Crystal record: ReMoP2 (Pmma)

This crystal was built from WMoP2 (Cmc21; itself made from MoN by substitution) by replacing W by Re.

Method
We optimised the atoms and lattice with plane-wave r2SCAN in VASP, keeping the symmetry. For comparison we relaxed it with PBEsol (VASP), the machine-learned potential PET-OMat-S and SCAN (VASP).

Computing times, on virtual CPUs of a shared server
Method | k-points | One run
r2SCAN (VASP) | 6×12×7 | not given
r2SCAN (GPAW) | 6×12×7 | 4.3 min on 8 CPUs
PBEsol (VASP) | 6×12×7 | not given
SCAN (VASP) | 6×12×7 | not given
PET-OMat-S | n/a | under 1 s on 1 CPU
One run is the wall time to compute the 8-atom cell from scratch, at fixed geometry with those k-points, plus any analysis of its bands, orbitals and charges, which differs between methods.

A machine-learned potential finds that this structure, once disturbed, distorts and gains at least 113 meV per atom. The density of states is a broadened average over interpolated bands, and can be 20% or more from the value at the Fermi level itself. The formation energy's elemental references include orthorhombic P.

Structure
data_ReMoP2
_symmetry_space_group_name_H-M 'Pmma'
_symmetry_Int_Tables_number 51
_cell_length_a 6.311
_cell_length_b 3.234
_cell_length_c 5.594
_cell_angle_alpha 90
_cell_angle_beta 90
_cell_angle_gamma 90
loop_
_atom_site_label
_atom_site_fract_x
_atom_site_fract_y
_atom_site_fract_z
P1 0.75 0.5 0.1667
P2 0.25 0 0.334
Mo1 0 0 0
Re1 0 0.5 0.5

Properties
Formation energy (eV/atom): r2SCAN gives −0.361, PBEsol gives −0.409, PET-OMat-S gives −0.334, SCAN gives −0.288
Volume per atom (Å³): r2SCAN gives 14.27, PBEsol gives 14.02, PET-OMat-S gives 14.44, SCAN gives 14.06
Bulk modulus (GPa): PET-OMat-S gives 213
Density of states at E_F (states/eV per atom): r2SCAN gives 0.46, PBEsol gives 0.52, SCAN gives 0.44

It has no band gap in r2SCAN, and the states at the Fermi level are mainly Re d and Mo d.

Stability
At 0 K, PET-OMat-S finds it unstable, with imaginary vibration at the zone centre (down to 72i cm⁻¹).